Relaxed structures: NbN

Shear strain was applied to NbN between [11-20] and [0001]. The strain is the decrease of the right angle between them, in hundredths of a radian. Only the atoms relaxed in the strained cells.

NbN (P-6m2), +1.2% shear strain between [11-20] and [0001], relaxed in r2SCAN (our DFT code):
{"group": "C2", "cell": {"a": 2.953, "b": 5.115, "c": 2.876, "beta": 90.69}, "sites": [["N", "2b", 0, 0.3333, 0.5], ["Nb", "2a", 0, 0, 0]]}

NbN (P-6m2), +1.2% shear strain between [11-20] and [0001], relaxed in PBEsol (our DFT code):
{"group": "C2", "cell": {"a": 2.935, "b": 5.083, "c": 2.857, "beta": 90.69}, "sites": [["N", "2b", 0, 0.3333, 0.5], ["Nb", "2a", 0, 0, 0]]}

NbN (P-6m2), +1.2% shear strain between [11-20] and [0001], relaxed in SOGGA (VASP):
{"group": "C2", "cell": {"a": 2.926, "b": 5.068, "c": 2.85, "beta": 90.69}, "sites": [["N", "2b", 0, 0.3333, 0.5], ["Nb", "2a", 0, 0, 0]]}

NbN (P-6m2), +1.2% shear strain between [11-20] and [0001], relaxed in LAK (VASP):
{"group": "C2", "cell": {"a": 2.977, "b": 5.157, "c": 2.906, "beta": 90.69}, "sites": [["N", "2b", 0, 0.3333, 0.5], ["Nb", "2a", 0, 0, 0]]}

NbN (P-6m2), +1.2% shear strain between [11-20] and [0001], relaxed in HSE06 (our DFT code):
{"group": "C2", "cell": {"a": 2.934, "b": 5.082, "c": 2.859, "beta": 90.69}, "sites": [["N", "2b", 0, 0.3333, 0.5], ["Nb", "2a", 0, 0, 0]]}

NbN (P-6m2), +1.2% shear strain between [11-20] and [0001], relaxed in optB88-vdW (CP2K):
{"group": "C2", "cell": {"a": 2.975, "b": 5.153, "c": 2.899, "beta": 90.69}, "sites": [["N", "2b", 0, 0.3332, 0.5], ["Nb", "2a", 0, 0.0001, 0]]}

NbN (P-6m2), +2.4% shear strain between [11-20] and [0001], relaxed in r2SCAN (our DFT code):
{"group": "C2", "cell": {"a": 2.953, "b": 5.115, "c": 2.877, "beta": 91.38}, "sites": [["N", "2b", 0, 0.3332, 0.5], ["Nb", "2a", 0, 0.0001, 0]]}

NbN (P-6m2), +2.4% shear strain between [11-20] and [0001], relaxed in PBEsol (our DFT code):
{"group": "C2", "cell": {"a": 2.935, "b": 5.083, "c": 2.857, "beta": 91.38}, "sites": [["N", "2b", 0, 0.3332, 0.5], ["Nb", "2a", 0, 0.0001, 0]]}

NbN (P-6m2), +2.4% shear strain between [11-20] and [0001], relaxed in SOGGA (VASP):
{"group": "C2", "cell": {"a": 2.926, "b": 5.068, "c": 2.85, "beta": 91.38}, "sites": [["N", "2b", 0, 0.3332, 0.5], ["Nb", "2a", 0, 0.0001, 0]]}

NbN (P-6m2), +2.4% shear strain between [11-20] and [0001], relaxed in LAK (VASP):
{"group": "C2", "cell": {"a": 2.978, "b": 5.157, "c": 2.906, "beta": 91.38}, "sites": [["N", "2b", 0, 0.3332, 0.5], ["Nb", "2a", 0, 0.0001, 0]]}

NbN (P-6m2), +2.4% shear strain between [11-20] and [0001], relaxed in HSE06 (our DFT code):
{"group": "C2", "cell": {"a": 2.934, "b": 5.082, "c": 2.859, "beta": 91.38}, "sites": [["N", "2b", 0, 0.3332, 0.5], ["Nb", "2a", 0, 0.0001, 0]]}

NbN (P-6m2), +2.4% shear strain between [11-20] and [0001], relaxed in optB88-vdW (CP2K):
{"group": "C2", "cell": {"a": 2.975, "b": 5.153, "c": 2.899, "beta": 91.38}, "sites": [["N", "2b", 0, 0.3332, 0.5], ["Nb", "2a", 0, 0.0002, 0]]}

NbN (P-6m2), +3.6% shear strain between [11-20] and [0001], relaxed in r2SCAN (our DFT code):
{"group": "C2", "cell": {"a": 2.953, "b": 5.115, "c": 2.877, "beta": 92.06}, "sites": [["N", "2b", 0, 0.3331, 0.5], ["Nb", "2a", 0, 0.0002, 0]]}

NbN (P-6m2), +3.6% shear strain between [11-20] and [0001], relaxed in PBEsol (our DFT code):
{"group": "C2", "cell": {"a": 2.935, "b": 5.083, "c": 2.857, "beta": 92.06}, "sites": [["N", "2b", 0, 0.3331, 0.5], ["Nb", "2a", 0, 0.0002, 0]]}

NbN (P-6m2), +3.6% shear strain between [11-20] and [0001], relaxed in LDA (VASP):
{"group": "C2", "cell": {"a": 2.938, "b": 5.088, "c": 2.862, "beta": 92.06}, "sites": [["N", "2b", 0, 0.3331, 0.5], ["Nb", "2a", 0, 0.0002, 0]]}

NbN (P-6m2), +3.6% shear strain between [11-20] and [0001], relaxed in SOGGA (VASP):
{"group": "C2", "cell": {"a": 2.926, "b": 5.068, "c": 2.85, "beta": 92.06}, "sites": [["N", "2b", 0, 0.3331, 0.5], ["Nb", "2a", 0, 0.0002, 0]]}

NbN (P-6m2), +3.6% shear strain between [11-20] and [0001], relaxed in LAK (VASP):
{"group": "C2", "cell": {"a": 2.978, "b": 5.157, "c": 2.907, "beta": 92.06}, "sites": [["N", "2b", 0, 0.3331, 0.5], ["Nb", "2a", 0, 0.0002, 0]]}

NbN (P-6m2), +3.6% shear strain between [11-20] and [0001], relaxed in HSE06 (our DFT code):
{"group": "C2", "cell": {"a": 2.935, "b": 5.082, "c": 2.86, "beta": 92.06}, "sites": [["N", "2b", 0, 0.3331, 0.5], ["Nb", "2a", 0, 0.0002, 0]]}

NbN (P-6m2), +3.6% shear strain between [11-20] and [0001], relaxed in optB88-vdW (CP2K):
{"group": "C2", "cell": {"a": 2.976, "b": 5.153, "c": 2.899, "beta": 92.06}, "sites": [["N", "2b", 0, 0.333, 0.5], ["Nb", "2a", 0, 0.0003, 0]]}
